Relaxed structures: HfTi2N3

One point defect at a time was put into HfTi2N3: N vacancy (next to 6 Ti); Hf-on-Ti antisite; Hf vacancy. The perfect cell has 24 atoms. Its lattice was held, and the atoms relaxed.

A neutral N vacancy (next to 6 Ti) in HfTi2N3 (P-3m1), 24-atom cell, relaxed in r2SCAN (VASP):
{"group": "P-3m1", "cell": {"a": 6.165, "c": 7.469}, "sites": [["Hf", "1a", 0, 0, 0], ["Hf", "3e", 0, 0.5, 0], ["N", "2d", "1/3", "2/3", 0.1763], ["N", "3f", 0, 0.5, 0.5], ["N", "6i", 0.1659, 0.3317, 0.8254], ["Ti", "2d", "1/3", "2/3", 0.655], ["Ti", "6i", 0.1717, 0.3435, 0.338]]}

A neutral Hf-on-Ti antisite in HfTi2N3 (P-3m1), 24-atom cell, relaxed in r2SCAN (VASP):
{"group": "P3m1", "cell": {"a": 6.165, "c": 7.469}, "sites": [["Hf", "1a", 0, 0, 0.6571], ["Hf", "1c", "2/3", "1/3", 0.9992], ["Hf", "3d", 0.1677, 0.3354, 0.0037], ["N", "1a", 0, 0, 0.1752], ["N", "1b", "1/3", "2/3", 0.8259], ["N", "1c", "2/3", "1/3", 0.5007], ["N", "3d", 0.1687, 0.3374, 0.4965], ["N", "3d", 0.3349, 0.1674, 0.8286], ["N", "3d", 0.5001, 0.0001, 0.1745], ["Ti", "1b", "1/3", "2/3", 0.3442], ["Ti", "3d", 0.3412, 0.1706, 0.3388], ["Ti", "3d", 0.5006, 0.0012, 0.6572]]}

A neutral Hf vacancy in HfTi2N3 (P-3m1), 24-atom cell, relaxed in r2SCAN (VASP):
{"group": "P-3m1", "cell": {"a": 6.165, "c": 7.469}, "sites": [["Hf", "3e", 0, 0.5, 0], ["N", "1b", 0, 0, 0.5], ["N", "2d", "1/3", "2/3", 0.1724], ["N", "3f", 0, 0.5, 0.5], ["N", "6i", 0.173, 0.3461, 0.8199], ["Ti", "2d", "1/3", "2/3", 0.6479], ["Ti", "6i", 0.1589, 0.3178, 0.334]]}
